Relaxed structures: HfRu

Films of HfRu with (110) faces were cut to different thicknesses. Each has the bulk's composition, and bare surfaces. The in-plane lattice was held at the bulk's, and all atoms relaxed.

The (110) surface of HfRu (Pm-3m), 6.9 Å film, relaxed in PBE (VASP):
6
Lattice="3.2414 0 0 0 4.584 0 0 0 17.584" pbc="T T F"
Hf 0 2.292 6.511
Ru 1.621 0 6.629
Hf 0 0 8.792
Ru 1.621 2.292 8.792
Ru 1.621 0 10.955
Hf 0 2.292 11.073

The (110) surface of HfRu (Pm-3m), 9.2 Å film, relaxed in PBE (VASP):
8
Lattice="3.2414 0 0 0 4.584 0 0 0 19.8759" pbc="T T F"
Hf 0 2.292 6.51
Ru 1.621 0 6.648
Hf 0 0 8.771
Ru 1.621 2.292 8.786
Ru 1.621 0 11.09
Hf 0 2.292 11.105
Ru 1.621 2.292 13.228
Hf 0 0 13.365

The (110) surface of HfRu (Pm-3m), 11.5 Å film, relaxed in PBE (VASP):
10
Lattice="3.2414 0 0 0 4.584 0 0 0 22.1679" pbc="T T F"
Hf 0 2.292 6.493
Ru 1.621 0 6.656
Hf 0 0 8.772
Ru 1.621 2.292 8.796
Ru 1.621 0 11.084
Hf 0 2.292 11.084
Hf 0 0 13.396
Ru 1.621 2.292 13.372
Ru 1.621 0 15.512
Hf 0 2.292 15.675

The (110) surface of HfRu (Pm-3m), 13.8 Å film, relaxed in PBE (VASP):
12
Lattice="3.2414 0 0 0 4.584 0 0 0 24.4599" pbc="T T F"
Hf 0 2.292 6.488
Ru 1.621 0 6.663
Hf 0 0 8.767
Ru 1.621 2.292 8.797
Ru 1.621 0 11.1
Hf 0 2.292 11.08
Hf 0 0 13.38
Ru 1.621 2.292 13.36
Ru 1.621 0 15.663
Hf 0 2.292 15.693
Ru 1.621 2.292 17.797
Hf 0 0 17.972
